Computed properties of SnBiSbTe4 (P2/m)

The starting structure is that of SnSb2Te4 (R-3m), with 1/2 of the Sb replaced by Bi in one ordered arrangement.

How was it computed?
Our DFT code relaxed the cell in r2SCAN+rVV10, with our DFT code's soft PAW datasets, plane waves to 500 eV, Gaussian smearing of 0.02 eV. That geometry also served for the hybrid HSE06 (VASP). A copy was also relaxed with rVV10 (our DFT code).

Computing times, on virtual CPUs of a shared AMD EPYC server
Method | k-points | One run
r2SCAN+rVV10 (our DFT code) | 3×6×2 | 55 s on 2 CPUs
r2SCAN+rVV10 (VASP) | 3×6×2 | not given
rVV10 (our DFT code) | 3×6×2 | 44 s on 2 CPUs
LAK (VASP) | 3×6×2 | not given
HISS (our DFT code) | 2×4×1 | 78 s on 2 CPUs
HSE06 (VASP) | 2×4×1 | not given
One run is the wall time to compute the 14-atom cell from scratch, at fixed geometry with those k-points, plus any analysis of its bands, orbitals and charges, which differs between methods. Semilocal runs correct the energies, forces and stresses of HISS (our DFT code) and HSE06 (VASP) for a coarse k-mesh, and a single run's time leaves them out.

Spin-orbit coupling is left out of the properties listed below, though the crystal holds Bi, Sb and Te. The HSE06 k-mesh is coarse, which can put its gap about 0.05 eV off.

Where are the atoms?
data_SnBiSbTe4
_symmetry_space_group_name_H-M 'P2/m'
_symmetry_Int_Tables_number 10
_cell_length_a 7.592
_cell_length_b 4.37
_cell_length_c 14.305
_cell_angle_alpha 90
_cell_angle_beta 100.12
_cell_angle_gamma 90
loop_
_atom_site_label
_atom_site_fract_x
_atom_site_fract_y
_atom_site_fract_z
Sn1 0 0 0
Sn2 0.5 0.5 0
Sb1 0.0776 0.5 0.7244
Te1 0.1215 0 0.3922
Te2 0.7118 0 0.1326
Te3 0.3593 0.5 0.6036
Te4 0.2092 0.5 0.1322
Bi1 0.4262 0 0.2754

What does the calculation predict?
Band gap (eV): r2SCAN+rVV10 gives 0.52, HSE06 gives 0.66, rVV10 gives 0.23
Formation energy (eV/atom): r2SCAN+rVV10 gives −0.224, rVV10 gives −0.212
Volume per atom (Å³): r2SCAN+rVV10 gives 33.38, rVV10 gives 34.83
Bulk modulus (GPa): rVV10 gives 35

In r2SCAN+rVV10 the gap is direct; the valence edge is mainly Te p; the conduction edge is mainly Sb p, Bi p and Te s.

What has been measured?
A sample of this composition has been made, with a cell that fits R-3m (Gurbanov et al., 2021).

What is known of its stability?
At 0 K, rVV10 finds no imaginary vibration at the zone centre.